Relaxed structures: TlCuF3

Films of TlCuF3 with (100) faces were cut to different thicknesses. Each has the bulk's composition, and bare surfaces. Indices refer to the conventional cell of the ordered crystal (I4/mcm). On the cubic axes of the simpler crystal in which Cu and Tl aren't told apart, (100) is of the type {110}. The in-plane lattice was held at the bulk's, and all atoms relaxed.

The (100) surface of TlCuF3 (I4/mcm), 5.9 Å film, relaxed in r2SCAN:
20
Lattice="6.0233 0 0 0 7.8459 0 0 0 18.648" pbc="T T F"
F 1.448 0 6.722
F 4.576 3.923 6.722
Tl 3.012 1.961 7.693
Tl 3.012 5.884 7.693
Cu 0.06 0 7.896
F 0 1.961 7.902
Cu 5.963 3.923 7.896
F 0 5.884 7.902
F 4.587 0 8.992
F 1.436 3.923 8.992
F 1.576 0 9.656
F 4.448 3.923 9.656
F 3.012 1.961 10.746
F 3.012 5.884 10.746
Cu 3.072 0 10.752
Cu 2.951 3.923 10.752
Tl 0 1.961 10.955
Tl 0 5.884 10.955
F 4.459 0 11.926
F 1.564 3.923 11.926

The (100) surface of TlCuF3 (I4/mcm), 5.9 Å film, relaxed in PBEsol:
20
Lattice="5.9488 0 0 0 7.894 0 0 0 18.648" pbc="T T F"
F 1.467 0 6.718
F 4.482 3.947 6.718
Tl 2.974 1.973 7.714
Tl 2.974 5.92 7.714
Cu 0.073 0 7.882
F 0 1.973 7.876
Cu 5.876 3.947 7.882
F 0 5.92 7.876
F 4.53 0 8.975
F 1.419 3.947 8.975
F 1.556 0 9.673
F 4.393 3.947 9.673
Cu 3.047 0 10.766
F 2.974 1.973 10.772
Cu 2.902 3.947 10.766
F 2.974 5.92 10.772
Tl 0 1.973 10.934
Tl 0 5.92 10.934
F 4.441 0 11.93
F 1.508 3.947 11.93

The (100) surface of TlCuF3 (I4/mcm), 8.9 Å film, relaxed in r2SCAN:
30
Lattice="6.0233 0 0 0 7.8459 0 0 0 21.6222" pbc="T T F"
F 1.436 0 6.662
F 4.587 3.923 6.662
Tl 3.012 1.961 7.679
Tl 3.012 5.884 7.679
F 0 1.961 7.833
F 0 5.884 7.833
Cu 0.068 0 7.852
Cu 5.956 3.923 7.852
F 4.628 0 9.004
F 1.396 3.923 9.004
F 1.656 0 9.531
F 4.368 3.923 9.531
Cu 3.012 0 10.811
Tl 0 1.961 10.811
F 3.012 1.961 10.811
Cu 3.012 3.923 10.811
Tl 0 5.884 10.811
F 3.012 5.884 10.811
F 4.368 0 12.091
F 1.656 3.923 12.091
F 1.396 0 12.619
F 4.628 3.923 12.619
Cu 5.956 0 13.77
F 0 1.961 13.789
Cu 0.068 3.923 13.77
F 0 5.884 13.789
Tl 3.012 1.961 13.943
Tl 3.012 5.884 13.943
F 4.587 0 14.961
F 1.436 3.923 14.961

The (100) surface of TlCuF3 (I4/mcm), 8.9 Å film, relaxed in PBEsol:
30
Lattice="5.9488 0 0 0 7.894 0 0 0 21.6222" pbc="T T F"
F 1.448 0 6.669
F 4.501 3.947 6.669
Tl 2.974 1.973 7.695
Tl 2.974 5.92 7.695
F 0 1.973 7.831
F 0 5.92 7.831
Cu 0.076 0 7.859
Cu 5.873 3.947 7.859
F 4.559 0 9.005
F 1.389 3.947 9.005
F 1.612 0 9.545
F 4.336 3.947 9.545
Cu 2.974 0 10.811
Tl 0 1.973 10.811
F 2.974 1.973 10.811
Cu 2.974 3.947 10.811
Tl 0 5.92 10.811
F 2.974 5.92 10.811
F 4.336 0 12.077
F 1.612 3.947 12.077
F 1.389 0 12.617
F 4.559 3.947 12.617
Cu 5.873 0 13.763
F 0 1.973 13.791
Cu 0.076 3.947 13.763
F 0 5.92 13.791
Tl 2.974 1.973 13.927
Tl 2.974 5.92 13.927
F 4.501 0 14.954
F 1.448 3.947 14.954

The (100) surface of TlCuF3 (I4/mcm), 11.9 Å film, relaxed in r2SCAN:
40
Lattice="6.0233 0 0 0 7.8459 0 0 0 24.5964" pbc="T T F"
F 1.425 0 6.64
F 4.598 3.923 6.64
Tl 3.012 1.961 7.658
Tl 3.012 5.884 7.658
Cu 0.07 0 7.843
F 0 1.961 7.82
Cu 5.953 3.923 7.843
F 0 5.884 7.82
F 4.633 0 8.999
F 1.39 3.923 8.999
F 1.675 0 9.486
F 4.348 3.923 9.486
Cu 3.017 0 10.786
Tl 0 1.961 10.804
F 3.012 1.961 10.77
Cu 3.007 3.923 10.786
Tl 0 5.884 10.804
F 3.012 5.884 10.77
F 4.362 0 12.098
F 1.662 3.923 12.098
F 1.35 0 12.498
F 4.673 3.923 12.498
Cu 0.005 0 13.811
F 0 1.961 13.827
Tl 3.012 1.961 13.792
Cu 6.018 3.923 13.811
F 0 5.884 13.827
Tl 3.012 5.884 13.792
F 4.687 0 15.111
F 1.336 3.923 15.111
F 1.622 0 15.597
F 4.402 3.923 15.597
Cu 3.081 0 16.753
F 3.012 1.961 16.777
Cu 2.942 3.923 16.753
F 3.012 5.884 16.777
Tl 0 1.961 16.938
Tl 0 5.884 16.938
F 4.437 0 17.956
F 1.586 3.923 17.956

The (100) surface of TlCuF3 (I4/mcm), 11.9 Å film, relaxed in PBEsol:
40
Lattice="5.9488 0 0 0 7.894 0 0 0 24.5964" pbc="T T F"
F 1.439 0 6.663
F 4.509 3.947 6.663
Tl 2.974 1.973 7.691
Tl 2.974 5.92 7.691
F 0 1.973 7.833
F 0 5.92 7.833
Cu 0.08 0 7.867
Cu 5.868 3.947 7.867
F 4.571 0 9.025
F 1.378 3.947 9.025
F 1.641 0 9.513
F 4.307 3.947 9.513
Cu 2.982 0 10.811
Tl 0 1.973 10.8
F 2.974 1.973 10.793
Cu 2.967 3.947 10.811
Tl 0 5.92 10.8
F 2.974 5.92 10.793
F 4.336 0 12.114
F 1.613 3.947 12.114
F 1.362 0 12.483
F 4.587 3.947 12.483
Cu 0.007 0 13.785
F 0 1.973 13.804
Tl 2.974 1.973 13.797
Cu 5.941 3.947 13.785
F 0 5.92 13.804
Tl 2.974 5.92 13.797
F 4.616 0 15.084
F 1.333 3.947 15.084
F 1.596 0 15.571
F 4.353 3.947 15.571
Cu 3.055 0 16.729
Cu 2.894 3.947 16.729
F 2.974 1.973 16.763
F 2.974 5.92 16.763
Tl 0 1.973 16.905
Tl 0 5.92 16.905
F 4.414 0 17.934
F 1.535 3.947 17.934
